Crystal record: GdRuGeSi (Immm)

The starting structure is that of NdIrGe2 (Immm), with Nd replaced by Gd, Ir replaced by Ru, and the Ge on one of its sites replaced by Si.

VASP relaxed the atoms and the lattice in PBE+U, with PBE PAW potentials (Si, Ge_d, Ru_pv, Gd), a 520 eV cutoff, Gaussian smearing of 0.1 eV, U = 6 eV on Gd f and 7×7×7 k-points along the computed cell's own vectors. The spins are collinear and spin–orbit coupling is left out, so no moment has an orbital part. An atom's moment is the part within a sphere round it, so the atoms' moments needn't add up to the cell's. In a test, a search of spin orders like the one below ended with antiparallel spins for three in four known antiferromagnets, and with parallel ones for seven in eight ferromagnets.

Computing times, on virtual CPUs of a shared server
Method | k-points | Work | Runs | Total CPU time
PBE+U (VASP) | 7×7×7 | 1 cell of 16 atoms, relaxed | 6 | 43 h
A total includes any relaxation, mostly from another method's geometry, and further runs for band edges, spin states, other properties or references, whose cells and meshes can differ.

The PBE+U formation energy is against the pure elements, each relaxed by the same method, and has no fitted corrections. In a test on known compounds, such values lay typically 0.05 eV per atom from measured enthalpies, and over 0.18 in one case of ten. It doesn't show whether the crystal is stable against other compounds.

The crystal is orthorhombic (Immm). Its 16-atom cell in JSON:
{"lattice_angstrom": [[-4.0883, 0.0, 0.0], [0.0, 9.0978, 0.0], [2.0442, -4.5489, -8.1071]], "species": ["Si", "Si", "Si", "Si", "Ge", "Ge", "Ge", "Ge", "Ru", "Ru", "Ru", "Ru", "Gd", "Gd", "Gd", "Gd"], "fractional": [[0.7955, 0.6332, 0.5911], [0.2045, 0.3668, 0.4089], [0.2045, 0.0421, 0.4089], [0.7955, 0.9579, 0.5911], [0.5772, 0.5772, 0.1543], [0.4228, 0.4228, 0.8457], [0.5845, 0.0845, 0.169], [0.4155, 0.9155, 0.831], [0.6449, 0.3936, 0.2898], [0.3551, 0.6064, 0.7102], [0.3551, 0.1038, 0.7102], [0.6449, 0.8962, 0.2898], [0.7909, 0.2909, 0.5818], [0.2091, 0.7091, 0.4182], [0.0, 0.7452, 0.0], [0.0, 0.2548, 0.0]]}

Spin moments in μB, in the same order of atoms:
PBE+U: 0.01 0.01 0.01 0.01 −0.01 −0.01 −0.01 −0.01 0.02 0.02 0.02 0.02 −6.89 −6.89 6.91 6.91

Property | Method and value
Net spin moment of the 16-atom cell | PBE+U gives 0.22 μB
Formation energy | PBE+U gives −0.657 eV/atom
Volume | PBE+U gives 18.85 Å³ per atom

In PBE+U the state given has antiparallel spins that don't cancel, and no gap or one of under 0.1 eV. Its spins started with sizes of 7 μB on Gd. The crystal was first relaxed from a start with parallel spins, and two other patterns of signs were then tried at that geometry. The lower lay 2 meV per atom of Gd below the first state, so it was relaxed in its turn and is the one given. The first had parallel spins, with a net moment of 28.55 μB for this cell. So small a difference leaves the true order open. The relaxation kept the symmetry of the atoms and their starting spins. Any distortions of under 0.02 Å were then averaged out.